Relaxed structures: Sc4Pt3Ag

One point defect at a time was put into Sc4Pt3Ag: Pt vacancy (14-fold site); H interstitial. The perfect cell has 32 atoms. Its lattice was held, and the atoms relaxed.

Sc4Pt3Ag (R-3m), relaxed in r2SCAN:
{"group": "R-3m", "cell": {"a": 4.68, "c": 22.966}, "sites": [["Ag", "3b", 0, 0, 0.5], ["Pt", "3a", 0, 0, 0], ["Pt", "6c", 0, 0, 0.2473], ["Sc", "6c", 0, 0, 0.1223], ["Sc", "6c", 0, 0, 0.3723]]}

Sc4Pt3Ag (R-3m), relaxed in PBEsol:
{"group": "R-3m", "cell": {"a": 4.644, "c": 22.766}, "sites": [["Ag", "3b", 0, 0, 0.5], ["Pt", "3a", 0, 0, 0], ["Pt", "6c", 0, 0, 0.2478], ["Sc", "6c", 0, 0, 0.1224], ["Sc", "6c", 0, 0, 0.3725]]}

A neutral Pt vacancy (14-fold site) in Sc4Pt3Ag (R-3m), 32-atom cell, relaxed in r2SCAN:
{"group": "R3m", "cell": {"a": 9.36, "c": 22.966}, "sites": [["Ag", "3a", 0, 0, 0.5006], ["Ag", "9b", 0.0009, 0.5004, 0.4999], ["Pt", "3a", 0, 0, 0.0008], ["Pt", "3a", 0, 0, 0.7523], ["Pt", "9b", 0.0002, 0.5001, 0.0005], ["Pt", "9b", 0.0047, 0.5023, 0.2473], ["Pt", "9b", 0.1679, 0.3358, 0.0846], ["Sc", "3a", 0, 0, 0.1218], ["Sc", "3a", 0, 0, 0.3702], ["Sc", "3a", 0, 0, 0.627], ["Sc", "3a", 0, 0, 0.8788], ["Sc", "9b", 0.0025, 0.5013, 0.1228], ["Sc", "9b", 0.0047, 0.5024, 0.8786], ["Sc", "9b", 0.167, 0.3339, 0.7055], ["Sc", "9b", 0.167, 0.3339, 0.961]]}

A neutral Pt vacancy (14-fold site) in Sc4Pt3Ag (R-3m), 32-atom cell, relaxed in PBEsol:
{"group": "R3m", "cell": {"a": 9.288, "c": 22.766}, "sites": [["Ag", "3a", 0, 0, 0.4994], ["Ag", "9b", 0.1681, 0.3361, 0.8339], ["Pt", "3a", 0, 0, 0.2478], ["Pt", "3a", 0, 0, 0.9989], ["Pt", "9b", 0.0011, 0.5006, 0.9993], ["Pt", "9b", 0.0022, 0.5011, 0.2489], ["Pt", "9b", 0.1688, 0.3377, 0.0856], ["Sc", "3a", 0, 0, 0.1211], ["Sc", "3a", 0, 0, 0.3732], ["Sc", "3a", 0, 0, 0.6299], ["Sc", "3a", 0, 0, 0.8776], ["Sc", "9b", 0.0009, 0.5005, 0.6277], ["Sc", "9b", 0.0011, 0.5005, 0.3727], ["Sc", "9b", 0.1681, 0.3363, 0.2104], ["Sc", "9b", 0.1694, 0.3388, 0.4549]]}

A neutral H interstitial in Sc4Pt3Ag (R-3m), 32-atom cell, relaxed in r2SCAN:
33
Lattice="-4.6802 8.1063 0 -4.6802 -8.1063 0 4.6802 -2.7021 7.6555" pbc="T T T"
Pt -7.032 3.995 0.006
Pt -2.349 3.995 0.006
Pt -4.69 -0.162 0.105
Sc -4.69 -5.428 0.903
Sc -7.055 -1.402 0.889
Sc -2.326 -1.402 0.889
Sc -4.69 2.681 0.895
Pt -4.69 -2.689 1.941
Pt -7.001 1.339 1.942
Pt -2.379 1.339 1.942
Pt -0.01 -2.777 1.996
Sc -0.01 -0.021 2.742
Sc -2.377 -4.079 2.805
Sc -4.69 -0.026 2.844
Sc -2.323 4.027 2.805
Ag -2.323 -1.366 3.828
Ag 2.303 -1.366 3.828
Ag -4.69 2.714 3.786
Ag -0.01 2.608 3.854
Sc -2.321 -6.765 4.835
Sc -4.69 -2.742 4.805
Sc -0.01 -2.742 4.829
Sc -2.38 1.342 4.835
Pt -0.01 0.1 5.512
Pt -2.344 -4.056 5.664
Pt -4.69 -0.063 5.705
Pt -2.357 4.05 5.664
H -0.01 -1.364 6.638
Sc -0.01 -5.455 6.741
Sc -2.369 -1.387 6.753
Sc 2.349 -1.387 6.753
Sc -0.01 2.67 6.751
Pt -4.69 -2.717 7.591

A neutral H interstitial in Sc4Pt3Ag (R-3m), 32-atom cell, relaxed in PBEsol:
33
Lattice="-4.6441 8.0439 0 -4.6441 -8.0439 0 4.6441 -2.6813 7.5888" pbc="T T T"
Pt -4.654 -0.178 0.111
Sc -4.654 -5.384 0.9
Sc -7.006 -1.393 0.887
Sc -2.303 -1.393 0.887
Sc -4.654 2.657 0.883
Pt -4.654 -2.668 1.911
Pt -6.95 1.326 1.917
Pt -2.359 1.326 1.917
Pt -0.01 -2.76 1.981
Sc -0.01 -0.022 2.721
Sc -2.361 -4.047 2.781
Sc -4.654 -0.025 2.826
Sc -2.303 3.997 2.781
Ag -4.654 2.704 3.744
Ag -2.303 -1.356 3.796
Ag 2.283 -1.356 3.796
Ag -0.01 2.59 3.822
Sc -2.298 -6.711 4.783
Sc -4.654 -2.721 4.757
Sc -0.01 -2.718 4.792
Sc -2.366 1.333 4.783
Pt -0.01 0.117 5.48
Pt -2.329 -4.028 5.628
Pt -2.335 4.015 5.628
Pt -4.654 -0.07 5.668
H -0.01 -1.358 6.589
Sc -0.01 -5.418 6.673
Sc -2.345 -1.377 6.69
Sc 2.325 -1.377 6.69
Sc -0.01 2.658 6.692
Pt -4.654 -2.686 7.523
Pt -2.332 1.284 7.583
Pt 2.312 1.284 7.583
